Relaxed structures: Ba3BiO

In Ba3BiO, one Bi atom in 7 was replaced by Si or Sb. All runs used one cell of 35 atoms, in which the atoms and the lattice relaxed.

Ba3BiO (R-3m), relaxed in r2SCAN+D4:
{"group": "R-3m", "cell": {"a": 7.677, "c": 9.409}, "sites": [["Ba", "9e", 0, 0.5, 0], ["Bi", "3a", 0, 0, 0], ["O", "3b", 0, 0, 0.5]]}

Ba3BiO (R-3m), relaxed in HSE06:
{"group": "R-3m", "cell": {"a": 7.692, "c": 9.424}, "sites": [["Ba", "9e", 0, 0.5, 0], ["Bi", "3a", 0, 0, 0], ["O", "3b", 0, 0, 0.5]]}

Si substituting for Bi in Ba3BiO (R-3m), 1 in 7, relaxed in r2SCAN:
{"group": "R-3", "cell": {"a": 20.322, "c": 9.416}, "sites": [["Ba", "9e", 0, 0.5, 0], ["Ba", "18f", 0.0229, 0.1169, 0.3289], ["Ba", "18f", 0.0233, 0.6179, 0.336], ["Ba", "18f", 0.0694, 0.8601, 0.0012], ["Bi", "18f", 0.0475, 0.2384, 0.6657], ["O", "3b", 0, 0, 0.5], ["O", "18f", 0.0476, 0.238, 0.1665], ["Si", "3a", 0, 0, 0]]}

Si substituting for Bi in Ba3BiO (R-3m), 1 in 7, relaxed in PBEsol:
{"group": "R-3", "cell": {"a": 20.032, "c": 9.279}, "sites": [["Ba", "9e", 0, 0.5, 0], ["Ba", "18f", 0.0227, 0.1168, 0.3289], ["Ba", "18f", 0.0234, 0.6181, 0.3355], ["Ba", "18f", 0.0695, 0.8599, 0.0013], ["Bi", "18f", 0.0475, 0.2383, 0.6658], ["O", "3b", 0, 0, 0.5], ["O", "18f", 0.0476, 0.238, 0.1666], ["Si", "3a", 0, 0, 0]]}

Si substituting for Bi in Ba3BiO (R-3m), 1 in 7, relaxed in r2SCAN+D4:
{"group": "R-3", "cell": {"a": 20.261, "c": 9.388}, "sites": [["Ba", "9e", 0, 0.5, 0], ["Ba", "18f", 0.0226, 0.1167, 0.3289], ["Ba", "18f", 0.0234, 0.6181, 0.3356], ["Ba", "18f", 0.0694, 0.86, 0.0015], ["Bi", "18f", 0.0474, 0.2384, 0.6658], ["O", "3b", 0, 0, 0.5], ["O", "18f", 0.0476, 0.238, 0.1666], ["Si", "3a", 0, 0, 0]]}

Si substituting for Bi in Ba3BiO (R-3m), 1 in 7, relaxed in HSE06:
{"group": "R-3", "cell": {"a": 20.297, "c": 9.405}, "sites": [["Ba", "9e", 0, 0.5, 0], ["Ba", "18f", 0.0227, 0.1169, 0.3292], ["Ba", "18f", 0.0234, 0.6179, 0.3361], ["Ba", "18f", 0.0693, 0.86, 0.0016], ["Bi", "18f", 0.0474, 0.2383, 0.6658], ["O", "3b", 0, 0, 0.5], ["O", "18f", 0.0476, 0.2379, 0.1664], ["Si", "3a", 0, 0, 0]]}

Sb substituting for Bi in Ba3BiO (R-3m), 1 in 7, relaxed in r2SCAN:
{"group": "R-3", "cell": {"a": 20.351, "c": 9.427}, "sites": [["Ba", "9e", 0, 0.5, 0], ["Ba", "18f", 0.0236, 0.1184, 0.3319], ["Ba", "18f", 0.0237, 0.6189, 0.3338], ["Ba", "18f", 0.0709, 0.8579, 0.0003], ["Bi", "18f", 0.0476, 0.2382, 0.6664], ["O", "3b", 0, 0, 0.5], ["O", "18f", 0.0476, 0.238, 0.1666], ["Sb", "3a", 0, 0, 0]]}

Sb substituting for Bi in Ba3BiO (R-3m), 1 in 7, relaxed in PBEsol:
{"group": "R-3", "cell": {"a": 20.061, "c": 9.292}, "sites": [["Ba", "9e", 0, 0.5, 0], ["Ba", "18f", 0.0236, 0.1184, 0.3318], ["Ba", "18f", 0.0237, 0.6189, 0.3339], ["Ba", "18f", 0.0709, 0.8579, 0.0003], ["Bi", "18f", 0.0477, 0.2381, 0.6664], ["O", "3b", 0, 0, 0.5], ["O", "18f", 0.0476, 0.238, 0.1665], ["Sb", "3a", 0, 0, 0]]}

Sb substituting for Bi in Ba3BiO (R-3m), 1 in 7, relaxed in r2SCAN+D4:
{"group": "R-3", "cell": {"a": 20.288, "c": 9.398}, "sites": [["Ba", "9e", 0, 0.5, 0], ["Ba", "18f", 0.0236, 0.1184, 0.3319], ["Ba", "18f", 0.0237, 0.6189, 0.3338], ["Ba", "18f", 0.0709, 0.8579, 0.0003], ["Bi", "18f", 0.0476, 0.2382, 0.6664], ["O", "3b", 0, 0, 0.5], ["O", "18f", 0.0476, 0.238, 0.1666], ["Sb", "3a", 0, 0, 0]]}

Sb substituting for Bi in Ba3BiO (R-3m), 1 in 7, relaxed in HSE06:
{"group": "R-3", "cell": {"a": 20.326, "c": 9.412}, "sites": [["Ba", "9e", 0, 0.5, 0], ["Ba", "18f", 0.0236, 0.1184, 0.332], ["Ba", "18f", 0.0237, 0.6188, 0.3339], ["Ba", "18f", 0.0709, 0.8579, 0.0003], ["Bi", "18f", 0.0476, 0.2381, 0.6664], ["O", "3b", 0, 0, 0.5], ["O", "18f", 0.0476, 0.2379, 0.1665], ["Sb", "3a", 0, 0, 0]]}
